Computed properties of LaCdPb (P63mc)

LaCdPb was built from EuHgPb (P63mc) by replacing Eu by La, then replacing Hg by Cd.

We optimised the atoms and lattice with plane-wave r2SCAN in our DFT code, keeping the symmetry. For comparison we relaxed it with PBEsol (our DFT code), the machine-learned potential PET-MAD-S 1.6 and LAK (VASP).

Computing times, on virtual CPUs of a shared Intel Xeon server
Method | k-points | One run
r2SCAN (our DFT code) | 9×9×5 | 94 s on 1 CPU
PBEsol (our DFT code) | 9×9×5 | 47 s on 1 CPU
LAK (VASP) | 9×9×5 | not given
OFR2 (VASP) | 9×9×5 | not given
HSE06 (our DFT code) | 7×7×4 | 1.8 min on 4 CPUs
PET-MAD-S 1.6 | n/a | under 1 s on 1 CPU
One run is the wall time to compute the 6-atom cell from scratch, at fixed geometry with those k-points, plus any analysis of its bands, orbitals and charges, which differs between methods.

r2SCAN: This metal's shear constants change too much with the k-mesh or smearing to give. The density of states is a broadened average over interpolated bands, and can be 20% or more from the value at the Fermi level itself.

The crystal is hexagonal (P63mc). Its primitive cell in JSON:
{"lattice_angstrom": [[5.129, 0.0, 0.0], [-2.5645, 4.4418, 0.0], [0.0, 0.0, 7.6181]], "species": ["La", "La", "Cd", "Cd", "Pb", "Pb"], "fractional": [[0.0, 0.0, 0.9964], [0.0, 0.0, 0.4964], [0.3333, 0.6667, 0.2217], [0.6667, 0.3333, 0.7217], [0.3333, 0.6667, 0.7593], [0.6667, 0.3333, 0.2593]]}

Property | r2SCAN | PBEsol | PET-MAD-S 1.6 | LAK
Formation energy (eV/atom) | −0.549 | −0.460 | −0.568 | −0.467
Volume per atom (Å³) | 28.93 | 27.71 | 28.49 | 31.25
Bulk modulus (GPa) | 52 | 54 | 55 | n/a
Density of states at E_F (states/eV per atom) | 0.63 | 0.68 | n/a | 0.59
Shear modulus (GPa) | n/a | 29 | 26 | n/a
Debye temperature from elasticity (K) | n/a | 193 | 187 | n/a

It has no band gap in r2SCAN. LDA in the program GPAW has no result, as it didn't converge within the allowed steps.

At 0 K, local-orbital AM05 in the program SIESTA finds no imaginary vibration at the zone centre. The hybrid HSE06 in our DFT code relaxes the crystal into a higher symmetry, or very nearly so.